Relaxed structures: LaAu2Si2

Films of LaAu2Si2 with (100) faces were cut to different thicknesses. Each has the bulk's composition, and bare surfaces. The in-plane lattice was held at the bulk's, and all atoms relaxed.

The (100) surface of LaAu2Si2 (I4/mmm), 4.4 Å film, relaxed in PBE (Quantum ESPRESSO):
10
Lattice="10.2707 0 0 0 4.3934 0 0 0 15.1967" pbc="T T F"
Au 2.511 0 6.426
Au 7.759 0 6.426
Si 1.269 2.197 6.6
Si 9.002 2.197 6.6
La 5.135 2.197 6.744
La 0 0 8.453
Si 3.867 0 8.597
Si 6.404 0 8.597
Au 2.624 2.197 8.771
Au 7.647 2.197 8.771

The (100) surface of LaAu2Si2 (I4/mmm), 6.6 Å film, relaxed in PBE (Quantum ESPRESSO):
15
Lattice="10.2707 0 0 0 4.3934 0 0 0 17.3935" pbc="T T F"
Si 1.203 2.197 6.378
Si 9.068 2.197 6.378
Au 2.439 0 6.497
Au 7.832 0 6.497
La 5.135 2.197 6.668
La 0 0 8.697
Si 3.928 0 8.697
Si 6.342 0 8.697
Au 2.513 2.197 8.697
Au 7.757 2.197 8.697
La 5.135 2.197 10.725
Au 2.439 0 10.896
Au 7.832 0 10.896
Si 1.203 2.197 11.015
Si 9.068 2.197 11.015

The (100) surface of LaAu2Si2 (I4/mmm), 8.8 Å film, relaxed in PBE (Quantum ESPRESSO):
20
Lattice="10.2707 0 0 0 4.3934 0 0 0 19.5902" pbc="T T F"
Si 1.203 2.197 6.431
Si 9.068 2.197 6.431
Au 2.398 0 6.498
Au 7.873 0 6.498
La 5.135 2.197 6.643
Si 3.943 0 8.589
Si 6.328 0 8.589
Au 2.53 2.197 8.744
Au 7.74 2.197 8.744
La 0 0 8.795
Au 2.605 0 10.846
Au 7.666 0 10.846
La 5.135 2.197 10.796
Si 1.193 2.197 11.001
Si 9.078 2.197 11.001
La 0 0 12.947
Au 2.737 2.197 13.092
Au 7.534 2.197 13.092
Si 3.933 0 13.16
Si 6.338 0 13.16
